Computed properties of Al7P5As2 (I-4m2)

Al7P5As2 was built from In7P5As2 (I-4m2; itself made from InP by substitution) by replacing In by Al.

r2SCAN: meta-GGA DFT (VASP), gave the structure
HSE06: hybrid DFT (VASP), at the r2SCAN geometry
PBEsol: plane-wave DFT (VASP), relaxed for itself
MACE-MPA-0+D3(BJ): machine-learned potential, relaxed for itself

Computing times, on virtual CPUs of a shared Intel Xeon server
Method | k-points | One run
r2SCAN (VASP) | 7×7×7 | 5.9 min on 2 CPUs
PBEsol (VASP) | 7×7×7 | 2.6 min on 1 CPU
MS-PBEl (VASP) | 7×7×7 | 6.4 min on 1 CPU
HSE06 (VASP) | 4×4×4 | 10 min on 16 CPUs
MACE-MPA-0+D3(BJ) | n/a | under 1 s on 1 CPU
One run is the wall time to compute the 14-atom cell from scratch, at fixed geometry with those k-points, plus any analysis of its bands, orbitals and charges, which differs between methods.

The formation energy's elemental references include orthorhombic P.

Property | r2SCAN | HSE06 | PBEsol | MACE-MPA-0+D3(BJ)
Band gap (eV) | 1.77 | 2.13 | 1.30 | n/a
Formation energy (eV/atom) | −0.710 | n/a | −0.529 | −0.538
Volume per atom (Å³) | 21.13 | n/a | 21.14 | 20.82
Bulk modulus (GPa) | n/a | n/a | n/a | 99
Harmonic-mean hole mass (m_e) | 0.37 | n/a | 0.34 | n/a

In r2SCAN the gap is indirect; the valence edge is mainly As p and P p.

At 0 K, MACE-MPA-0+D3(BJ) finds no imaginary vibration in a supercell of 56 atoms.

The crystal is tetragonal (I-4m2). Its primitive cell in fractional coordinates:
a, b, c = 3.911, 3.911, 19.544 Å; α, β, γ = 95.74°, 84.26°, 90°
P 0.75 0.75 0.5
P 0.605 0.895 0.7901
P 0.035 0.465 0.93
P 0.465 0.035 0.07
P 0.895 0.605 0.2099
As 0.3225 0.1775 0.3549
As 0.1775 0.3225 0.6451
Al 0.93 0.07 0.1399
Al 0.36 0.64 0.28
Al 0.7851 0.2149 0.4299
Al 0.2149 0.7851 0.5701
Al 0.64 0.36 0.72
Al 0.07 0.93 0.8601
Al 0.5 0.5 0